Relaxed structures: SnSi3

In SnSi3, every Sn atom was replaced by C, Ge or Pb. Each began in the structure of SnSi3, and the atoms and the lattice relaxed within its symmetry.

PbSi3 (P-4m2), held on the lattice of SnSi3, relaxed in PBEsol (VASP):
{"group": "P-4m2", "cell": {"a": 4.025, "c": 5.731}, "sites": [["Pb", "1b", 0.5, 0.5, 0], ["Si", "1d", 0, 0, 0.5], ["Si", "2g", 0, 0.5, 0.283]]}
